Crystal record: La2MnRhAl2 (P21/m)

The starting structure is that of EuRhIn (P21/m), with the Rh on one of its sites replaced by Mn, Eu replaced by La, and In replaced by Al.

VASP relaxed the atoms and the lattice in PBE, with PBE PAW potentials (Al, Mn_pv, Rh_pv, La), a 520 eV cutoff, Gaussian smearing of 0.1 eV and 6×4×2 k-points along the computed cell's own vectors. The spins are collinear and spin–orbit coupling is left out, so no moment has an orbital part. An atom's moment is the part within a sphere round it, so the atoms' moments needn't add up to the cell's. In a test, such moments on V to Ni lay typically 0.2 to 0.4 μB from measured ordered moments. In a test, a search of spin orders like the one below ended with antiparallel spins for three in four known antiferromagnets, and with parallel ones for seven in eight ferromagnets.

Computing times, on virtual CPUs of a shared Intel Xeon server
Method | k-points | Work | Runs | Total CPU time
PBE (VASP) | 6×4×2 | 1 cell of 24 atoms, relaxed | 10 | 14 h
A total includes any relaxation, mostly from another method's geometry, and further runs for band edges, spin states, other properties or references, whose cells and meshes can differ.

The PBE formation energy is against the pure elements, each relaxed by the same method, and has no fitted corrections. In a test on known compounds, such values lay typically 0.05 eV per atom from measured enthalpies, and over 0.18 in one case of ten. It doesn't show whether the crystal is stable against other compounds.

The crystal is monoclinic (P21/m). Its 24-atom cell in JSON:
{"lattice_angstrom": [[0.0, -4.4497, 0.0], [-7.1976, 0.0, 0.0899], [0.2191, 0.0, -16.1791]], "species": ["Al", "Al", "Al", "Al", "Al", "Al", "Al", "Al", "Mn", "Mn", "Mn", "Mn", "Rh", "Rh", "Rh", "Rh", "La", "La", "La", "La", "La", "La", "La", "La"], "fractional": [[0.25, 0.8627, 0.9687], [0.25, 0.3425, 0.7862], [0.75, 0.1373, 0.5313], [0.75, 0.6575, 0.7138], [0.25, 0.8627, 0.4687], [0.25, 0.3425, 0.2862], [0.75, 0.1373, 0.0313], [0.75, 0.6575, 0.2138], [0.25, 0.709, 0.8018], [0.75, 0.291, 0.6982], [0.25, 0.709, 0.3018], [0.75, 0.291, 0.1982], [0.25, 0.2221, 0.9478], [0.75, 0.7779, 0.5522], [0.25, 0.2221, 0.4478], [0.75, 0.7779, 0.0522], [0.25, 0.9742, 0.6587], [0.25, 0.4752, 0.5919], [0.75, 0.0258, 0.8413], [0.75, 0.5248, 0.9081], [0.25, 0.9742, 0.1587], [0.25, 0.4752, 0.0919], [0.75, 0.0258, 0.3413], [0.75, 0.5248, 0.4081]]}

Spin moments in μB, in the same order of atoms:
PBE: −0.02 −0.05 −0.02 −0.05 0.02 0.05 0.02 0.05 3.04 3.04 −3.04 −3.04 0.00 0.00 0.00 0.00 −0.13 −0.04 −0.13 −0.04 0.13 0.04 0.13 0.04

Property | Method and value
Net spin moment of the 24-atom cell | PBE gives 0.00 μB
Formation energy | PBE gives −0.440 eV/atom
Volume | PBE gives 21.59 Å³ per atom

In PBE the state given has antiparallel spins that cancel, and no gap or one of under 0.1 eV. Its spins started with sizes of 4 μB on Mn. The cell was doubled to hold this order. The crystal was first relaxed from a start with parallel spins, and two other patterns of signs were then tried at that geometry. The lower lay 5 meV per atom of Mn below the first state, so it was relaxed in its turn and is the one given. The first had parallel spins, with a net moment of 10.78 μB for this cell. So small a difference leaves the true order open. The relaxation kept the symmetry of the atoms and their starting spins. Any distortions of under 0.02 Å were then averaged out.